Tetragonal PtPdAgGa from first principles

This crystal was modelled from PtPdAgAl (P4mm) by replacing Al by Ga.

How was it computed?
We optimised the atoms and lattice with plane-wave r2SCAN in our DFT code, keeping the symmetry. For comparison we relaxed it with PBEsol (our DFT code).

Computing times, on virtual CPUs of a shared AMD EPYC server
Method | k-points | One run
r2SCAN (our DFT code) | 12×12×5 | 43 s on 1 CPU
PBEsol (our DFT code) | 12×12×5 | 34 s on 1 CPU
MS-PBEl (VASP) | 12×12×5 | not given
r2SCAN+SOC (VASP) | 12×12×5 | not given
HSE06 (our DFT code) | 10×10×4 | 72 s on 2 CPUs
M06-SX (VASP) | 10×10×4 | not given
PBEsol+DMFT (w2dynamics) | 20×20×8 | not given
One run is the wall time to compute the 4-atom cell from scratch, at fixed geometry with those k-points, plus any analysis of its bands, orbitals and charges, which differs between methods. M06-SX (VASP) takes its exact exchange from every second k-point along each axis. DMFT's k-points and times are for primitive cells, which can have fewer atoms, and one run covers its bands and all the iterations of its loop.

The plasma energy is the unscreened one, from the bands' slopes on the Fermi surface, which was sampled on a fine grid of its own, and not on the k-mesh. It is not the plasmon's energy, which is shifted by transitions between bands. Among metals that have been measured, Drude fits to optical data mostly come within 10% of such values for simple and noble metals. They are up to about 40% lower for transition metals and their compounds, and lower still for strongly correlated ones. The mean over directions is a root mean square. Spin-orbit coupling can matter with Pt: in tests on metals with 5d elements, it lowered the plasma energy by 5% typically and 17% at most. The resistivity is only the part that phonons cause in a perfect, ordered crystal, by the Boltzmann equation with harmonic phonons and no thermal expansion. In tests, half of 74 compounds measured 1.1 to 2 times r2SCAN's value, or 1.2 to 2.1 times PBEsol's, in part from their defects. A quarter measured more, carbides often several times as much, and a few about a third less than was computed. Spin-orbit coupling is left out, and can matter with Pt: in tests with Ta, W, Re, Ir and Pt, leaving it out put the resistivity 4 to 36% low. The mean over directions is the inverse of the mean conductivity, and is near a polycrystal's value. The k-mesh alone can make changes of about 3% in the density of states, so its trend here is hardly resolved.

Where are the atoms?
Tetragonal, P4mm (No. 99), with a = 2.911 Å, c = 7.216 Å
Ga 1b (1/2, 1/2, 0.215)
Pd 1a (0, 0, 0.997)
Ag 1b (1/2, 1/2, 0.719)
Pt 1a (0, 0, 0.434)

What does the calculation predict?
Formation energy (eV/atom): r2SCAN gives −0.446, PBEsol gives −0.431
Volume per atom (Å³): r2SCAN gives 15.29, PBEsol gives 14.96
Resistivity from phonons at 300 K (mean over directions), in μΩ cm: r2SCAN gives 4.84, PBEsol gives 4.55
Drude plasma energy (mean over directions), in eV: r2SCAN gives 6.78, PBEsol gives 6.71

It has no band gap in r2SCAN. It has none in HSE06 or M06-SX either. Dynamical mean-field theory (PBEsol+DMFT in w2dynamics; U = 5.1 eV and J = 0.7 eV on Pd d) describes the paramagnet at 600 K. Such results depend on U and J. The paramagnet is a Fermi liquid. It has a mass enhancement of 1.0 and no large unscreened d moment.

What is known of its stability?
At 0 K, r2SCAN finds no imaginary vibration in a supercell of 200 atoms.